Relaxed structures from a DFT study of As on O's site in Si2ON2 (Cmc21)

They can include metastable forms and reference structures, such as a clean host or a free molecule. Learned potentials proposed many of the starting structures, and made any amorphous part.

A periodic cell (AsN64O31Si64, charge -1), relaxed in r2SCAN:
160
Lattice="-8.8846 0 9.712 8.8846 0 9.712 -8.8846 11.0019 0" pbc="T T T"
N -6.377 7.568 0.744
Si -2.979 1.925 2.428
Si -1.581 4.67 2.42
Si -6.027 7.445 2.422
Si -7.307 10.216 2.395
O -4.455 7.124 2.669
O -8.885 9.916 2.666
N -2.041 0.68 3.177
N 2.041 0.679 3.177
N -2.514 3.43 3.166
N -6.945 6.203 3.184
N -6.411 8.947 3.174
Si -1.584 0.837 4.819
Si 1.584 0.837 4.82
Si -2.865 3.584 4.841
Si -1.575 6.339 4.836
Si -11.744 9.093 4.842
Si -6.025 9.094 4.842
Si -6.012 3.589 4.852
Si -7.312 6.336 4.861
O 0 1.141 5.014
O -4.438 3.91 5.093
O -8.884 6.657 5.106
O -4.449 9.411 5.091
N -6.379 2.077 5.6
N -2.465 2.089 5.605
N 2.464 2.089 5.605
N -6.932 4.828 5.614
N -1.946 4.831 5.595
N -6.393 7.584 5.608
N -2.502 7.576 5.598
N -10.828 10.336 5.605
N -6.942 10.336 5.606
Si -5.978 1.93 7.27
Si -2.831 1.938 7.274
Si 2.83 1.939 7.274
Si -7.305 4.662 7.291
Si -1.57 4.689 7.265
Si 1.57 4.689 7.265
Si -11.745 7.427 7.281
Si -6.024 7.428 7.281
Si -2.874 7.428 7.271
Si -10.455 10.185 7.275
Si -7.315 10.185 7.276
Si -1.586 10.193 7.294
O -4.4 1.628 7.491
O 4.399 1.628 7.491
O -8.885 4.349 7.501
O 0 4.378 7.502
O -4.448 7.109 7.517
O -8.885 9.852 7.515
N -6.83 0.662 8.033
N -1.924 0.691 8.04
N 1.923 0.692 8.04
N -6.338 3.442 8.034
N -2.451 3.434 8.038
N 2.451 3.435 8.038
N -10.827 6.181 8.04
N -6.942 6.181 8.04
N -1.95 6.188 8.03
N 1.95 6.189 8.03
N -11.372 8.939 8.031
N -6.397 8.94 8.031
N -2.494 8.925 8.031
Si -1.573 0.841 9.717
Si 1.573 0.841 9.717
Si -7.156 0.902 9.732
Si 7.156 0.902 9.731
Si -5.908 3.591 9.707
Si -2.826 3.61 9.706
Si 2.826 3.611 9.706
Si 5.908 3.591 9.707
Si -10.465 6.307 9.716
Si -7.304 6.306 9.716
Si -1.564 6.346 9.7
Si 1.563 6.347 9.7
Si -14.885 9.077 9.7
Si -11.738 9.081 9.704
Si -6.031 9.081 9.704
Si -2.884 9.077 9.7
O -4.364 4.081 9.896
O 4.364 4.081 9.897
O 0 6.725 9.926
O -13.31 9.4 9.934
O -4.459 9.4 9.934
O 0 1.175 9.972
O -8.884 6.599 9.972
N -5.976 2.027 10.431
N 5.976 2.027 10.43
As -8.885 2.078 10.375
N -15.78 10.325 10.448
N -1.989 10.325 10.448
N -2.507 2.086 10.473
N 2.507 2.086 10.473
N -10.877 4.805 10.469
N -6.892 4.804 10.469
N -1.871 4.827 10.463
N 1.87 4.827 10.462
N -11.372 7.573 10.464
N -6.397 7.573 10.464
N -2.508 7.568 10.456
N -10.823 10.329 10.466
N -6.947 10.329 10.466
Si -5.906 1.925 12.141
Si -7.304 4.67 12.133
Si -1.558 4.699 12.146
Si 1.557 4.699 12.145
Si -11.764 7.434 12.135
Si -6.005 7.434 12.135
Si -2.858 7.445 12.133
Si -10.447 10.177 12.14
Si -7.322 10.177 12.14
Si -1.578 10.216 12.107
Si -2.826 1.939 12.162
Si 2.825 1.939 12.162
O 0 4.366 12.435
O -8.885 4.468 12.446
O -4.431 7.124 12.381
O -8.885 9.802 12.374
O -4.362 1.609 12.552
O 4.362 1.61 12.552
N -1.877 0.697 12.891
N 1.877 0.697 12.89
N -6.371 3.43 12.878
N -2.477 3.458 12.895
N 2.477 3.459 12.895
N -10.856 6.186 12.886
N -6.913 6.186 12.886
N -1.939 6.203 12.895
N -11.395 8.948 12.887
N -6.375 8.949 12.887
N -2.473 8.947 12.885
Si -7.309 6.339 14.548
Si -1.564 0.834 14.579
Si 1.564 0.834 14.579
Si -6.019 3.584 14.553
Si -2.872 3.589 14.565
Si -1.572 6.336 14.572
Si -11.759 9.089 14.563
Si -6.01 9.09 14.563
O -4.446 3.909 14.805
O -8.885 6.668 14.789
O -4.435 9.411 14.802
O 0 1.167 14.863
N -2.505 2.076 15.313
N -6.939 4.832 15.307
N -1.952 4.828 15.326
N -6.382 7.576 15.31
N -2.492 7.583 15.32
N -10.825 10.322 15.319
N -6.944 10.322 15.319
Si -2.908 1.93 16.982
Si -1.58 4.662 17.003
Si -6.011 7.429 16.983
Si -7.299 10.194 17.006
O -4.437 7.108 17.228
O -8.885 9.918 17.247
N -2.055 0.662 17.745
N -2.547 3.442 17.746
N -6.39 8.926 17.743

A periodic cell (AsN64O31Si64, charge +1), relaxed in r2SCAN:
160
Lattice="-8.8846 0 9.712 8.8846 0 9.712 -8.8846 11.0019 0" pbc="T T T"
N -6.37 7.529 0.743
Si -1.597 4.68 2.429
Si -6.016 7.405 2.422
Si -7.316 10.164 2.411
Si -3.005 1.949 2.5
O -8.906 9.891 2.614
O -4.442 7.102 2.682
N -1.974 0.723 3.163
N 1.953 0.67 3.16
N -2.546 3.459 3.188
N -6.953 6.175 3.169
N -6.405 8.919 3.168
Si 1.576 0.811 4.839
Si -1.573 0.856 4.842
Si -6.021 3.575 4.832
Si -7.316 6.32 4.844
Si -6.023 9.067 4.844
Si -2.878 3.613 4.87
Si -1.57 6.356 4.852
Si -11.763 9.097 4.865
O 0.006 1.153 5.054
O -4.456 3.91 5.11
O -8.883 6.657 5.102
O -4.456 9.42 5.099
N -6.369 2.048 5.574
N 2.507 2.045 5.597
N -2.459 2.11 5.607
N -6.954 4.804 5.593
N -1.957 4.857 5.613
N -6.374 7.551 5.596
N -2.491 7.599 5.612
N -6.957 10.303 5.595
N -10.842 10.352 5.602
Si -5.933 1.925 7.223
Si 2.851 1.899 7.276
Si -2.803 1.956 7.28
Si -7.315 4.659 7.262
Si -1.568 4.706 7.281
Si 1.566 4.655 7.267
Si -11.752 7.439 7.284
Si -6.015 7.413 7.272
Si -2.866 7.444 7.28
Si -10.462 10.19 7.276
Si -7.329 10.155 7.269
O 4.435 1.571 7.528
O -4.373 1.654 7.505
O -8.901 4.367 7.49
O -0.005 4.363 7.515
O -4.436 7.128 7.534
O -8.899 9.831 7.51
N -6.711 0.588 7.978
N -1.905 0.703 8.038
N 1.938 0.656 8.032
N -6.377 3.408 8.015
N 2.465 3.4 8.029
N -2.46 3.457 8.046
N -10.826 6.202 8.045
N -6.929 6.158 8.027
N -1.939 6.212 8.038
N 1.952 6.153 8.029
N -6.412 8.913 8.026
N -11.396 8.954 8.034
N -2.485 8.962 8.048
As -8.944 2.018 9.361
Si -7.076 0.77 9.634
Si -1.555 0.842 9.716
Si 1.581 0.814 9.709
Si -5.968 3.589 9.684
Si -2.835 3.598 9.712
Si 2.803 3.586 9.706
Si 5.878 3.641 9.717
Si -10.466 6.324 9.719
Si -7.314 6.301 9.697
Si 1.551 6.316 9.695
Si -1.57 6.352 9.712
Si -14.884 9.02 9.69
Si -11.745 9.089 9.712
Si -6.05 9.057 9.697
Si -2.91 9.057 9.711
Si 6.968 0.863 9.812
O -4.411 3.937 9.931
O 4.338 4.081 9.915
O -0.005 6.717 9.937
O -13.326 9.389 9.948
O -4.476 9.39 9.928
O 0.017 1.166 9.973
O -8.886 6.603 9.965
N -6.944 4.781 10.449
N -15.808 10.283 10.444
N -6.275 2.051 10.466
N -2.483 2.086 10.47
N 2.53 2.052 10.463
N 5.999 2.08 10.498
N -10.872 4.806 10.469
N -1.923 4.843 10.472
N 1.831 4.792 10.451
N -6.394 7.543 10.452
N -11.374 7.578 10.471
N -2.51 7.577 10.476
N -10.834 10.34 10.469
N -6.962 10.301 10.459
N -2.045 10.329 10.497
Si -2.846 1.933 12.144
Si -7.323 4.653 12.128
Si -1.586 4.694 12.149
Si 1.529 4.672 12.137
Si -11.757 7.44 12.144
Si -6.027 7.406 12.124
Si -10.461 10.179 12.141
Si -7.338 10.151 12.13
Si -5.973 1.909 12.163
Si 2.815 1.915 12.157
Si -2.885 7.433 12.15
Si -1.608 10.194 12.157
O -8.904 4.314 12.345
O -4.41 1.575 12.415
O -0.03 4.349 12.437
O -4.454 7.09 12.38
O -8.902 9.799 12.379
O 4.352 1.573 12.576
N -1.908 0.699 12.901
N 1.865 0.674 12.875
N -6.388 3.417 12.885
N 2.465 3.438 12.879
N -2.521 3.454 12.891
N -10.817 6.201 12.89
N -6.958 6.163 12.876
N -1.949 6.203 12.9
N -6.39 8.918 12.874
N -2.515 8.947 12.903
N -11.402 8.955 12.9
Si -6.014 9.053 14.543
Si -1.565 0.846 14.577
Si 1.558 0.808 14.559
Si -6.025 3.563 14.563
Si -2.883 3.606 14.561
Si -7.317 6.313 14.553
Si -1.573 6.349 14.571
Si -11.767 9.103 14.572
O -4.457 3.899 14.818
O -8.88 6.667 14.812
O -4.454 9.407 14.815
O 0.001 1.161 14.872
N -2.493 2.097 15.322
N -6.959 4.798 15.305
N -1.969 4.844 15.325
N -6.367 7.539 15.3
N -2.489 7.593 15.328
N -10.839 10.347 15.347
N -6.967 10.281 15.282
Si -2.908 1.979 16.973
Si -1.595 4.698 16.996
Si -6.003 7.379 16.974
Si -7.261 10.133 16.959
Si -10.432 10.188 17.008
O -4.432 7.079 17.232
O -8.853 9.953 17.268
N -6.396 8.875 17.735
N -1.94 0.739 17.78
N -2.558 3.468 17.761

A periodic cell (AsN64O31Si64, charge +3), relaxed in r2SCAN:
160
Lattice="-8.8846 0 9.712 8.8846 0 9.712 -8.8846 11.0019 0" pbc="T T T"
Si -2.875 3.587 0.035
N -6.38 7.541 0.761
Si -1.568 4.664 2.447
Si -6.014 7.41 2.44
Si -2.932 1.915 2.511
Si -7.294 10.175 2.46
O -8.872 9.859 2.616
O -4.447 7.078 2.684
N -1.941 0.681 3.177
N 1.935 0.699 3.177
N -2.524 3.436 3.189
N -6.965 6.19 3.181
N -6.373 8.935 3.182
Si -6.02 3.599 4.833
Si -1.576 6.332 4.846
Si -1.574 0.823 4.862
Si 1.558 0.835 4.858
Si -2.881 3.586 4.869
Si -7.322 6.346 4.852
Si -11.76 9.075 4.853
Si -6.014 9.089 4.861
O -0.008 1.164 5.094
O -4.454 3.9 5.124
O -8.897 6.645 5.123
O -4.444 9.426 5.107
N -6.408 2.084 5.592
N -2.508 2.064 5.6
N 2.486 2.084 5.594
N -6.944 4.832 5.604
N -1.952 4.826 5.601
N -6.391 7.581 5.608
N -2.512 7.569 5.595
N -10.819 10.308 5.599
N -6.947 10.331 5.603
Si -5.956 1.977 7.223
Si -10.423 4.724 7.248
Si -1.576 10.098 7.222
Si -2.84 1.917 7.277
Si 2.775 1.948 7.273
Si -7.263 4.726 7.273
Si -1.585 4.677 7.271
Si 1.536 4.692 7.267
Si -11.783 7.423 7.27
Si -2.879 7.4 7.263
Si -6.007 7.451 7.278
Si -10.447 10.158 7.273
Si -7.32 10.174 7.278
O -4.425 1.601 7.536
O -0.022 4.353 7.517
O -4.443 7.103 7.53
O -8.882 9.821 7.523
O 4.376 1.681 7.559
O -8.856 4.409 7.575
N -6.855 0.688 8.034
N -1.928 0.67 8.026
N 1.915 0.686 8.032
N -6.401 3.435 8.039
N -2.502 3.431 8.024
N 2.436 3.443 8.023
N -10.895 6.143 8.046
N -6.924 6.209 8.043
N -1.945 6.185 8.031
N 1.923 6.188 8.031
N -11.376 8.914 8.025
N -2.484 8.918 8.029
N -6.364 8.958 8.031
Si -6.76 0.735 9.693
Si -1.56 0.82 9.699
Si 1.571 0.838 9.712
Si 7.043 0.823 9.732
Si -5.993 3.648 9.703
Si -2.853 3.574 9.696
Si 2.85 3.587 9.679
O 4.452 3.95 9.745
Si -10.47 6.324 9.715
Si -1.565 6.318 9.701
Si 1.563 6.315 9.706
Si -7.317 6.359 9.711
Si -14.872 8.995 9.696
Si -2.87 9.037 9.702
Si -11.742 9.068 9.694
Si -6.005 9.098 9.706
O -4.429 3.921 9.941
O -8.899 6.655 9.925
O -13.325 9.412 9.915
O -4.42 9.429 9.946
O 0.003 1.167 9.973
O 0 6.661 9.959
N -2.515 2.054 10.442
N -10.821 10.307 10.444
N -6.355 2.11 10.495
N 2.533 2.075 10.452
N 6.233 2.06 10.519
N -10.807 4.791 10.469
N -6.959 4.831 10.461
N -1.931 4.81 10.452
N 1.952 4.817 10.465
N -11.41 7.55 10.455
N -6.381 7.588 10.461
N -2.493 7.558 10.464
N -15.771 10.294 10.478
N -6.931 10.333 10.46
N -1.917 10.314 10.453
Si -2.863 1.914 12.114
Si 2.843 1.926 12.139
Si -7.32 4.694 12.144
Si -1.566 4.668 12.122
Si 1.563 4.678 12.134
Si -11.764 7.41 12.132
Si -6.016 7.439 12.136
Si -2.876 7.411 12.137
Si -10.454 10.152 12.113
Si -7.324 10.173 12.126
Si -5.996 1.95 12.206
Si -1.568 10.167 12.159
O -4.436 1.584 12.387
O -8.883 4.317 12.384
O -0.002 4.336 12.384
O -4.447 7.098 12.382
O -8.889 9.821 12.374
O 4.398 1.57 12.47
N -1.938 0.67 12.862
N 1.898 0.694 12.878
N -2.507 3.429 12.869
N 2.5 3.446 12.882
N -6.37 3.464 12.897
N -10.822 6.179 12.882
N -6.962 6.205 12.881
N -1.946 6.171 12.887
N -11.4 8.927 12.871
N -2.496 8.927 12.886
N -6.378 8.951 12.885
Si -1.574 0.808 14.519
Si 1.554 0.835 14.546
Si -2.887 3.586 14.524
Si -11.775 9.064 14.536
Si -6.026 3.609 14.578
Si -1.579 6.332 14.552
Si -7.33 6.351 14.554
Si -6.008 9.088 14.552
O -0.019 1.159 14.822
O -4.444 3.91 14.839
O -8.897 6.677 14.815
O -4.442 9.418 14.816
N -2.541 2.046 15.269
N -6.957 4.843 15.313
N -1.939 4.796 15.314
N -6.395 7.585 15.309
N -2.521 7.552 15.312
N -10.821 10.302 15.29
N -6.946 10.332 15.317
Si -2.997 1.905 16.882
Si -6.033 7.408 16.973
Si -7.291 10.155 16.973
O -4.466 7.11 17.247
O -8.885 10.026 17.28
N -2.05 0.659 17.701
N -2.23 3.261 17.793
N -6.418 8.918 17.751
As -0.435 2.026 17.858

A periodic cell (AsN64O31Si64, atomic moments summing to 0.5 μB), relaxed in r2SCAN:
160
Lattice="-8.8846 0 9.712 8.8846 0 9.712 -8.8846 11.0019 0" pbc="T T T"
N -6.375 7.561 0.75
Si -2.992 1.929 2.447
Si -1.584 4.67 2.419
Si -6.015 7.432 2.426
Si -7.299 10.196 2.409
O -8.885 9.912 2.639
O -4.443 7.11 2.673
N -1.99 0.703 3.15
N 1.989 0.702 3.151
N -2.525 3.435 3.167
N -6.943 6.198 3.185
N -6.397 8.943 3.176
Si -1.579 0.84 4.82
Si 1.578 0.839 4.821
Si -6.014 3.588 4.848
Si -2.87 3.589 4.846
Si -1.572 6.339 4.841
Si -11.752 9.088 4.849
Si -6.018 9.087 4.849
Si -7.313 6.332 4.86
O 0 1.147 5.026
O -4.442 3.91 5.098
O -8.884 6.655 5.107
O -4.445 9.412 5.096
N -6.378 2.073 5.596
N -2.469 2.087 5.597
N 2.468 2.087 5.597
N -6.937 4.822 5.614
N -1.945 4.831 5.595
N -6.39 7.579 5.607
N -2.505 7.572 5.598
N -10.83 10.337 5.595
N -6.94 10.336 5.595
Si -5.96 1.936 7.255
Si -2.819 1.937 7.271
Si 2.817 1.937 7.271
Si -7.307 4.663 7.288
Si -1.568 4.689 7.266
Si 1.568 4.689 7.266
Si -11.747 7.426 7.281
Si -6.023 7.425 7.281
Si -2.875 7.42 7.27
Si -10.454 10.18 7.268
Si -7.317 10.179 7.269
Si -1.589 10.183 7.286
O -4.39 1.637 7.495
O 4.389 1.637 7.495
O -8.885 4.335 7.515
O 0 4.379 7.5
O -4.448 7.106 7.522
O -8.885 9.839 7.499
N -6.798 0.654 8.026
N -1.919 0.687 8.034
N 1.918 0.686 8.034
N 6.797 0.654 8.025
N -6.351 3.432 8.042
N -2.442 3.431 8.036
N 2.442 3.431 8.036
N -10.825 6.179 8.038
N -6.944 6.178 8.038
N -1.95 6.185 8.032
N 1.95 6.185 8.032
N -11.373 8.938 8.028
N -6.397 8.937 8.028
N -2.486 8.918 8.033
Si -1.571 0.835 9.713
Si 1.57 0.835 9.713
Si -7.056 0.862 9.715
Si 7.054 0.863 9.714
Si -5.894 3.604 9.704
Si -2.81 3.604 9.705
Si 2.81 3.603 9.705
Si 5.893 3.606 9.705
Si -10.465 6.307 9.714
Si -7.304 6.305 9.714
Si -1.561 6.343 9.701
Si 1.56 6.343 9.701
Si -14.881 9.058 9.698
Si -11.737 9.079 9.701
Si -6.033 9.078 9.701
Si -2.889 9.059 9.698
O -4.353 4.068 9.895
O 4.351 4.069 9.896
O 0 6.732 9.927
O -13.312 9.398 9.933
O -4.458 9.398 9.932
O 0 1.17 9.973
As -8.884 2.136 10.035
O -8.884 6.584 9.976
N -5.998 2.038 10.45
N 5.996 2.039 10.45
N -2.507 2.078 10.471
N 2.506 2.078 10.471
N -10.882 4.801 10.467
N -6.888 4.8 10.467
N -1.864 4.824 10.463
N 1.862 4.823 10.463
N -11.372 7.57 10.461
N -6.397 7.569 10.461
N -2.51 7.562 10.462
N -15.777 10.318 10.457
N -10.825 10.326 10.464
N -6.946 10.325 10.464
N -1.994 10.319 10.457
Si -7.301 4.669 12.131
Si -1.556 4.694 12.147
Si 1.555 4.694 12.147
Si -11.755 7.43 12.133
Si -6.015 7.429 12.133
Si -2.87 7.433 12.138
Si -10.445 10.17 12.136
Si -7.325 10.169 12.136
Si -1.587 10.197 12.121
Si -5.894 1.929 12.159
Si -2.82 1.932 12.16
Si 2.819 1.931 12.16
O -8.885 4.382 12.388
O -0.001 4.362 12.445
O -4.442 7.11 12.385
O -8.885 9.792 12.369
O -4.359 1.587 12.552
O 4.358 1.586 12.552
N -1.872 0.692 12.888
N 1.871 0.691 12.888
N -6.361 3.434 12.879
N -2.482 3.454 12.891
N 2.482 3.454 12.891
N -10.83 6.187 12.883
N -6.939 6.185 12.883
N -1.942 6.199 12.896
N -11.393 8.944 12.886
N -6.377 8.944 12.887
N -2.489 8.943 12.888
Si -1.561 0.831 14.575
Si 1.56 0.83 14.575
Si -6.015 3.588 14.558
Si -2.871 3.589 14.56
Si -7.312 6.338 14.553
Si -1.572 6.333 14.572
Si -11.758 9.085 14.561
Si -6.012 9.085 14.561
O -4.443 3.909 14.811
O -8.884 6.667 14.802
O -4.44 9.412 14.808
O 0 1.169 14.873
N -2.507 2.073 15.309
N -6.94 4.83 15.307
N -1.949 4.824 15.326
N -6.38 7.572 15.31
N -2.494 7.579 15.319
N -10.82 10.318 15.316
N -6.95 10.317 15.316
Si -2.926 1.937 16.967
Si -1.579 4.664 17.001
Si -6.01 7.42 16.982
Si -7.297 10.182 16.998
O -4.436 7.106 17.233
O -8.885 9.954 17.263
N -6.399 8.918 17.745
N -2.536 3.433 17.754

A periodic cell (AsN64O31Si64, charge +2, atomic moments summing to 0.5 μB), relaxed in r2SCAN:
160
Lattice="-8.8846 0 9.712 8.8846 0 9.712 -8.8846 11.0019 0" pbc="T T T"
N -2.367 2.104 0.785
N -6.387 7.544 0.763
Si -6.022 7.407 2.44
Si -2.858 1.932 2.493
Si -1.581 4.724 2.466
Si -7.305 10.158 2.461
O -8.882 9.846 2.641
O -4.452 7.095 2.676
N -1.923 0.68 3.19
N 1.931 0.683 3.189
N -2.48 3.443 3.198
N -6.952 6.174 3.188
N -6.383 8.925 3.194
Si -6.009 3.586 4.847
Si -1.565 0.823 4.882
Si 1.571 0.824 4.88
Si -2.863 3.591 4.879
Si -7.314 6.326 4.862
Si -1.569 6.345 4.871
Si -11.755 9.071 4.87
Si -6.011 9.071 4.872
O 0.002 1.167 5.108
O -4.438 3.906 5.103
O -8.883 6.654 5.121
O -4.445 9.415 5.115
N -6.379 2.07 5.601
N -2.506 2.065 5.611
N 2.51 2.065 5.611
N -6.943 4.813 5.612
N -1.932 4.827 5.618
N -6.379 7.56 5.616
N -2.506 7.575 5.619
N -10.818 10.312 5.613
N -6.949 10.312 5.612
Si -5.989 1.948 7.254
Si -2.861 1.917 7.29
Si 2.865 1.916 7.29
Si -7.318 4.678 7.28
Si -1.565 4.669 7.291
Si 1.569 4.669 7.29
Si -11.756 7.418 7.289
Si -6.012 7.417 7.29
Si -2.875 7.405 7.285
Si -1.576 10.137 7.258
Si -10.453 10.164 7.29
Si -7.316 10.162 7.289
O -4.44 1.593 7.549
O 4.443 1.596 7.55
O -8.883 4.332 7.545
O 0.002 4.333 7.543
O -4.443 7.083 7.546
O -8.884 9.832 7.538
N -6.911 0.67 8.019
N -1.94 0.675 8.037
N 1.94 0.674 8.036
N -6.391 3.43 8.044
N -2.505 3.431 8.038
N 2.51 3.432 8.037
N -10.825 6.177 8.049
N -6.941 6.176 8.049
N -1.936 6.178 8.042
N 1.938 6.178 8.042
N -11.389 8.929 8.041
N -6.38 8.928 8.04
N -2.498 8.918 8.041
Si -7.034 0.734 9.675
Si 7.179 0.719 9.664
Si -1.568 0.821 9.71
Si 1.563 0.816 9.708
Si -11.756 3.64 9.694
Si -6.004 3.632 9.699
Si -2.854 3.567 9.714
Si 2.855 3.56 9.712
Si -7.313 6.343 9.718
Si -1.566 6.312 9.714
Si 1.565 6.309 9.714
Si -10.452 6.351 9.717
Si -14.877 9.014 9.705
Si -2.893 9.023 9.706
Si -11.749 9.08 9.714
Si -6.019 9.076 9.713
O -0.002 1.153 9.96
O 4.448 3.831 9.987
O -4.44 3.868 9.978
O 0 6.648 9.969
O -8.882 6.662 9.971
O -13.33 9.406 9.963
O -4.442 9.408 9.962
N -6.43 2.087 10.489
N -2.5 2.057 10.462
N 2.493 2.054 10.46
N -10.821 4.832 10.488
N -6.954 4.82 10.485
N -1.939 4.807 10.47
N 1.949 4.806 10.469
N -2.502 7.545 10.473
N -11.394 7.57 10.472
N -6.371 7.565 10.473
N -15.81 10.283 10.48
N -10.826 10.317 10.468
N -6.946 10.313 10.466
N -1.954 10.278 10.477
As -9 2.29 10.571
Si -2.86 1.921 12.134
Si 2.866 1.918 12.127
Si -1.564 4.663 12.143
Si 1.572 4.662 12.142
Si -11.771 7.441 12.146
Si -5.996 7.437 12.148
Si -10.454 10.173 12.141
Si -7.313 10.171 12.14
Si -6.01 1.932 12.202
Si -7.304 4.716 12.174
Si -2.861 7.407 12.151
Si -1.575 10.153 12.165
O -4.447 1.589 12.348
O 4.461 1.589 12.307
O 0.004 4.324 12.39
O -4.431 7.096 12.397
O -8.884 9.85 12.398
O -8.886 4.46 12.464
N -1.943 0.684 12.894
N 1.956 0.68 12.895
N -6.401 3.44 12.907
N -2.509 3.431 12.891
N 2.519 3.428 12.887
N -10.853 6.211 12.917
N -6.915 6.205 12.914
N -1.927 6.175 12.899
N -11.399 8.946 12.894
N -6.371 8.944 12.895
N -2.498 8.924 12.905
Si -1.566 0.829 14.562
Si 1.573 0.828 14.56
Si -6.017 3.589 14.588
Si -2.871 3.584 14.562
Si -7.312 6.343 14.58
Si -1.567 6.327 14.573
Si -11.763 9.08 14.566
Si -6.004 9.08 14.566
O 0.004 1.156 14.824
O -4.443 3.905 14.816
O -8.883 6.674 14.818
O -4.437 9.415 14.825
N -2.5 2.069 15.317
N -6.948 4.825 15.329
N -1.94 4.814 15.325
N -6.377 7.575 15.33
N -2.503 7.56 15.329
N -10.82 10.316 15.313
N -6.944 10.318 15.319
Si -2.888 1.937 16.973
Si -1.563 4.679 16.991
Si -6.009 7.405 16.995
Si -7.313 10.137 16.975
O -4.441 7.085 17.26
O -8.886 9.876 17.267
N -1.97 0.662 17.726
N -2.489 3.429 17.756
N -6.388 8.919 17.754

A periodic cell (AsN64O31Si64, charge +1), relaxed in r2SCAN:
160
Lattice="-8.8846 0 9.712 8.8846 0 9.712 -8.8846 11.0019 0" pbc="T T T"
N -6.374 7.551 0.754
Si -1.581 4.658 2.422
Si -6.008 7.42 2.431
Si -7.298 10.18 2.426
Si -2.974 1.926 2.476
O -8.885 9.893 2.627
O -4.437 7.093 2.679
N -1.968 0.698 3.159
N 1.968 0.696 3.159
N -2.527 3.435 3.18
N -6.943 6.191 3.183
N -6.389 8.934 3.18
Si -1.575 0.833 4.837
Si 1.574 0.832 4.837
Si -6.013 3.588 4.841
Si -1.569 6.331 4.847
Si -2.872 3.586 4.86
Si -7.313 6.332 4.857
Si -11.755 9.081 4.855
Si -6.015 9.081 4.855
O 0 1.151 5.051
O -4.444 3.904 5.108
O -8.884 6.655 5.106
O -4.444 9.411 5.102
N -6.379 2.069 5.592
N -2.482 2.076 5.602
N 2.481 2.076 5.602
N -6.935 4.821 5.607
N -1.941 4.824 5.602
N -6.386 7.572 5.609
N -2.506 7.565 5.6
N -10.827 10.327 5.598
N -6.943 10.326 5.598
Si -5.953 1.948 7.241
Si -2.825 1.925 7.278
Si 2.825 1.925 7.278
Si -7.304 4.672 7.276
Si -1.567 4.68 7.274
Si 1.567 4.68 7.274
Si -11.75 7.423 7.282
Si -6.019 7.423 7.282
Si -2.876 7.41 7.271
Si -10.453 10.171 7.273
Si -7.318 10.171 7.273
Si -1.585 10.158 7.273
O -4.4 1.609 7.516
O 4.4 1.608 7.515
O -8.885 4.344 7.495
O 0 4.364 7.514
O -4.447 7.1 7.529
O -8.885 9.831 7.507
N -6.827 0.66 8.02
N -1.92 0.678 8.036
N 1.919 0.678 8.036
N -6.349 3.434 8.035
N -2.458 3.425 8.037
N 2.459 3.426 8.036
N -10.827 6.176 8.039
N -6.941 6.176 8.039
N -1.947 6.181 8.035
N 1.947 6.181 8.035
N -11.378 8.933 8.031
N -6.391 8.933 8.031
N -2.491 8.918 8.036
As -8.885 2.057 9.472
Si -7.016 0.827 9.724
Si -1.568 0.824 9.714
Si 1.568 0.824 9.714
Si 7.015 0.829 9.725
Si -5.911 3.612 9.701
Si -2.814 3.589 9.709
Si 2.814 3.59 9.708
Si 5.91 3.614 9.701
Si -10.461 6.311 9.712
Si -7.307 6.31 9.712
Si -1.56 6.332 9.705
Si 1.559 6.331 9.705
Si -14.876 9.039 9.703
Si -2.894 9.039 9.703
Si -11.739 9.072 9.705
Si -6.03 9.071 9.704
O -4.366 4.025 9.916
O 4.365 4.028 9.916
O 0 6.719 9.938
O -13.315 9.396 9.94
O -4.454 9.396 9.939
O 0 1.162 9.975
O -8.884 6.595 9.975
N -6.094 2.058 10.48
N -2.509 2.065 10.469
N 2.509 2.065 10.468
N 6.091 2.059 10.48
N -10.854 4.79 10.46
N -6.916 4.789 10.46
N -1.873 4.814 10.464
N 1.872 4.813 10.463
N -11.377 7.56 10.463
N -6.392 7.56 10.463
N -2.511 7.551 10.466
N -15.775 10.308 10.467
N -10.824 10.316 10.465
N -6.946 10.315 10.465
N -1.996 10.31 10.467
Si -7.304 4.658 12.134
Si -1.556 4.685 12.147
Si 1.556 4.685 12.147
Si -11.75 7.418 12.137
Si -6.02 7.418 12.137
Si -2.877 7.42 12.143
Si -10.445 10.161 12.137
Si -7.325 10.161 12.137
Si -1.588 10.181 12.138
Si -5.912 1.925 12.188
Si -2.824 1.921 12.155
Si 2.823 1.921 12.155
O -8.885 4.296 12.336
O 0 4.351 12.443
O -4.448 7.093 12.391
O -8.885 9.79 12.377
O -4.371 1.571 12.522
O 4.37 1.571 12.522
N -1.879 0.683 12.889
N 1.879 0.683 12.889
N -6.358 3.434 12.892
N -2.49 3.445 12.886
N 2.489 3.445 12.886
N -10.811 6.175 12.882
N -6.959 6.175 12.882
N -1.941 6.191 12.895
N -11.392 8.934 12.887
N -6.378 8.933 12.887
N -2.497 8.934 12.892
Si -1.56 0.824 14.571
Si 1.56 0.824 14.57
Si -6.013 3.586 14.572
Si -2.871 3.588 14.553
Si -7.315 6.331 14.559
Si -1.571 6.332 14.569
Si -11.761 9.076 14.559
Si -6.009 9.076 14.558
O -4.441 3.904 14.82
O -8.884 6.661 14.813
O -4.441 9.411 14.814
O 0 1.16 14.88
N -2.505 2.07 15.304
N -6.944 4.823 15.314
N -1.95 4.821 15.319
N -6.378 7.565 15.312
N -2.497 7.573 15.321
N -10.822 10.311 15.315
N -6.948 10.31 15.315
Si -2.932 1.949 16.954
Si -1.581 4.672 16.989
Si -6.009 7.41 16.983
Si -7.3 10.158 16.985
O -4.438 7.099 17.24
O -8.885 9.947 17.268
N -2.056 0.662 17.733
N -2.537 3.435 17.747
N -6.393 8.917 17.748
